Relaxed structures: SnSi4C5

One point defect at a time was put into SnSi4C5: C vacancy (site 4 of 5); Sn vacancy. The perfect cell has 40 atoms. Its lattice was held, and the atoms relaxed.

A neutral Sn vacancy in SnSi4C5 (R3m), 40-atom cell, spin-polarized, relaxed in PBEsol (GPAW):
{"group": "R3m", "cell": {"a": 6.357, "c": 39.197}, "sites": [["C", "3a", 0, 0, 0.0977], ["C", "3a", 0, 0, 0.3664], ["C", "3a", 0, 0, 0.4931], ["C", "3a", 0, 0, 0.6358], ["C", "3a", 0, 0, 0.91], ["C", "9b", 0.0003, 0.5001, 0.097], ["C", "9b", 0.0183, 0.5091, 0.4937], ["C", "9b", 0.1667, 0.3335, 0.6996], ["C", "9b", 0.1668, 0.3335, 0.2391], ["C", "9b", 0.1671, 0.3342, 0.9693], ["Si", "3a", 0, 0, 0.0488], ["Si", "3a", 0, 0, 0.3181], ["Si", "3a", 0, 0, 0.4459], ["Si", "3a", 0, 0, 0.5875], ["Si", "9b", 0.0043, 0.5022, 0.4463], ["Si", "9b", 0.1667, 0.3334, 0.3819], ["Si", "9b", 0.1668, 0.3337, 0.9205], ["Si", "9b", 0.1669, 0.3338, 0.6513], ["Sn", "9b", 0.1674, 0.3348, 0.1836]]}
